Relaxed structures: MgLa2TiO6

Hydrostatic pressure was applied to MgLa2TiO6. The atoms and the lattice relaxed at each pressure.

MgLa2TiO6 (P21/c), at 3 GPa, relaxed in PBE (Quantum ESPRESSO):
{"group": "P2_1/c", "cell": {"a": 5.558, "b": 5.609, "c": 9.63, "beta": 125.16}, "sites": [["La", "4e", 0.257, 0.0366, 0.2494], ["Mg", "2c", 0, 0, 0.5], ["O", "4e", 0.1765, 0.0196, 0.7569], ["O", "4e", 0.2617, 0.7055, 0.5417], ["O", "4e", 0.3388, 0.2183, 0.5438], ["Ti", "2b", 0.5, 0, 0]]}

MgLa2TiO6 (P21/c), at 6 GPa, relaxed in PBE (Quantum ESPRESSO):
{"group": "P2_1/c", "cell": {"a": 5.532, "b": 5.564, "c": 9.578, "beta": 125.2}, "sites": [["La", "4e", 0.2563, 0.0341, 0.2494], ["Mg", "2c", 0, 0, 0.5], ["O", "4e", 0.1775, 0.0174, 0.7563], ["O", "4e", 0.2617, 0.7075, 0.541], ["O", "4e", 0.3358, 0.2188, 0.5426], ["Ti", "2b", 0.5, 0, 0]]}

MgLa2TiO6 (P21/c), at 9 GPa, relaxed in PBE (Quantum ESPRESSO):
{"group": "P2_1/c", "cell": {"a": 5.509, "b": 5.523, "c": 9.529, "beta": 125.25}, "sites": [["La", "4e", 0.2557, 0.0317, 0.2494], ["Mg", "2c", 0, 0, 0.5], ["O", "4e", 0.1783, 0.0155, 0.7558], ["O", "4e", 0.2619, 0.7094, 0.5404], ["O", "4e", 0.333, 0.2195, 0.5417], ["Ti", "2b", 0.5, 0, 0]]}

MgLa2TiO6 (P21/c), at 12 GPa, relaxed in PBE (Quantum ESPRESSO):
{"group": "P2_1/c", "cell": {"a": 5.488, "b": 5.485, "c": 9.483, "beta": 125.29}, "sites": [["La", "4e", 0.2552, 0.0295, 0.2494], ["Mg", "2c", 0, 0, 0.5], ["O", "4e", 0.1789, 0.0137, 0.7553], ["O", "4e", 0.2624, 0.7114, 0.5399], ["O", "4e", 0.3302, 0.2203, 0.5409], ["Ti", "2b", 0.5, 0, 0]]}
